Relaxed structures: In3PAs2

In In3PAs2, one In atom in 12 (site 2 of 3) was replaced by Mg, Ge or Sn. All runs used one cell of 24 atoms, in which the atoms and the lattice relaxed.

Mg substituting for In (site 2 of 3) in In3PAs2 (P21), 1 in 12, relaxed in r2SCAN:
24
Lattice="-4.2322 -0.0023 7.0153 -4.2321 0.002 -7.0152 -2.1165 -11.0651 0.0034" pbc="T T T"
As -6.349 -6.192 -4.366
As -4.237 -2.43 -4.395
In -6.35 -8.718 -3.529
In -4.197 -4.916 -3.535
In -6.335 -1.134 -3.457
As -6.35 -8.656 -0.869
As -8.479 -4.883 -0.898
As -4.217 -4.879 -0.894
P -6.347 -1.198 -0.877
P -2.118 -1.194 -0.882
In -6.348 -6.154 0
In -2.117 -6.208 0.016
In -8.467 -2.389 -0.033
In -4.23 -2.384 -0.02
In -8.508 -9.876 0.103
In -4.191 -9.875 0.102
P -8.452 -9.84 2.649
P -4.246 -9.839 2.648
As -6.344 -6.231 2.616
As -4.228 -2.408 2.631
Mg -6.349 -8.694 3.473
In -4.265 -4.904 3.476
In -6.361 -1.14 3.551
As -6.35 -8.647 6.081

Mg substituting for In (site 2 of 3) in In3PAs2 (P21), 1 in 12, relaxed in PBEsol:
24
Lattice="-4.2136 -0.0023 6.9849 -4.2133 0.0012 -6.9847 -2.1081 -11.0199 0.0028" pbc="T T T"
As -4.219 -2.422 -4.378
As -6.322 -6.17 -4.34
In -6.323 -8.686 -3.508
In -4.176 -4.897 -3.521
In -6.304 -1.129 -3.438
As -6.323 -8.623 -0.86
As -8.446 -4.862 -0.894
As -4.196 -4.856 -0.89
P -6.319 -1.191 -0.873
P -2.109 -1.186 -0.879
In -2.108 -6.184 0.022
In -6.32 -6.126 -0.005
In -8.43 -2.376 -0.036
In -4.211 -2.37 -0.021
In -8.476 -9.839 0.104
In -4.17 -9.837 0.102
P -8.42 -9.802 2.636
P -4.224 -9.801 2.635
As -6.314 -6.21 2.602
As -4.208 -2.394 2.62
Mg -6.322 -8.668 3.448
In -4.248 -4.88 3.459
In -6.336 -1.136 3.538
As -6.323 -8.611 6.048

Ge substituting for In (site 2 of 3) in In3PAs2 (P21), 1 in 12, relaxed in r2SCAN:
24
Lattice="-4.2926 0.0095 6.9608 -4.2713 -0.0012 -6.9477 -2.1301 -11.0044 -0.0052" pbc="T T T"
As -6.416 -6.149 -4.387
As -4.266 -2.373 -4.318
In -6.403 -8.627 -3.512
In -4.29 -4.895 -3.489
In -6.432 -1.141 -3.42
As -6.403 -8.611 -0.876
As -4.301 -4.862 -0.857
As -8.535 -4.859 -0.839
P -6.426 -1.197 -0.845
P -2.14 -1.215 -0.849
In -2.138 -6.121 -0.076
In -8.549 -9.81 0.043
In -4.264 -9.832 0.042
In -6.414 -6.152 0.026
In -8.56 -2.359 -0.003
In -4.288 -2.366 -0.019
P -8.493 -9.701 2.645
P -4.329 -9.718 2.632
As -4.297 -2.412 2.628
As -6.433 -6.247 2.679
Ge -6.411 -8.652 3.424
In -4.274 -4.92 3.479
In -6.406 -1.12 3.541
As -6.429 -8.603 5.977

Ge substituting for In (site 2 of 3) in In3PAs2 (P21), 1 in 12, relaxed in PBEsol:
24
Lattice="-4.2684 0.0044 6.9227 -4.2589 -0.0019 -6.9169 -2.1285 -10.9641 -0.0036" pbc="T T T"
As -6.394 -6.134 -4.379
As -4.253 -2.363 -4.296
In -6.387 -8.598 -3.499
In -4.28 -4.88 -3.48
In -6.414 -1.137 -3.407
As -6.387 -8.583 -0.874
As -4.289 -4.844 -0.857
As -8.499 -4.842 -0.837
P -6.4 -1.2 -0.845
P -2.131 -1.21 -0.844
In -2.133 -6.099 -0.09
In -8.52 -9.786 0.042
In -4.257 -9.797 0.044
In -6.389 -6.133 0.027
In -8.525 -2.35 -0.008
In -4.269 -2.355 -0.025
P -8.46 -9.673 2.627
P -4.32 -9.683 2.623
As -4.279 -2.407 2.611
As -6.4 -6.228 2.668
Ge -6.39 -8.627 3.404
In -4.249 -4.905 3.459
In -6.377 -1.118 3.521
As -6.399 -8.583 5.946

Sn substituting for In (site 2 of 3) in In3PAs2 (P21), 1 in 12, relaxed in r2SCAN:
24
Lattice="-4.2926 -0.0052 6.9834 -4.3195 -0.0173 -7.0001 -2.1818 -11.0983 -0.0139" pbc="T T T"
As -6.478 -6.215 -4.388
As -4.322 -2.444 -4.371
In -6.5 -8.705 -3.518
In -4.336 -4.946 -3.523
In -6.469 -1.199 -3.462
As -6.493 -8.699 -0.866
As -8.62 -4.923 -0.884
As -4.324 -4.91 -0.883
P -6.465 -1.252 -0.884
P -2.155 -1.236 -0.868
In -8.652 -9.961 0.009
In -4.327 -9.934 0.012
In -6.469 -6.188 -0.039
In -2.168 -6.155 -0.029
In -8.614 -2.416 -0.041
In -4.311 -2.401 -0.04
P -8.698 -9.906 2.591
P -4.275 -9.877 2.604
As -6.437 -6.177 2.61
As -4.305 -2.406 2.615
Sn -6.489 -8.735 3.401
In -4.284 -4.905 3.48
In -6.474 -1.206 3.536
As -6.466 -8.672 6.097

Sn substituting for In (site 2 of 3) in In3PAs2 (P21), 1 in 12, relaxed in PBEsol:
24
Lattice="-4.3109 0.0162 6.932 -4.3115 -0.0189 -6.9324 -2.1591 -11.0288 -0.028" pbc="T T T"
As -6.473 -6.169 -4.36
As -4.305 -2.413 -4.325
In -6.473 -8.647 -3.489
In -4.338 -4.914 -3.49
In -6.466 -1.195 -3.429
As -6.472 -8.637 -0.854
As -8.607 -4.873 -0.852
As -4.33 -4.868 -0.859
P -6.471 -1.227 -0.862
P -2.153 -1.233 -0.852
In -2.16 -6.096 -0.059
In -8.635 -9.874 -0.007
In -4.306 -9.873 -0.01
In -6.465 -6.145 -0.024
In -8.618 -2.371 -0.038
In -4.316 -2.366 -0.046
P -8.682 -9.799 2.575
P -4.259 -9.797 2.571
As -6.461 -6.142 2.617
As -4.317 -2.389 2.601
Sn -6.468 -8.695 3.36
In -4.286 -4.886 3.452
In -6.469 -1.172 3.515
As -6.47 -8.589 6.03
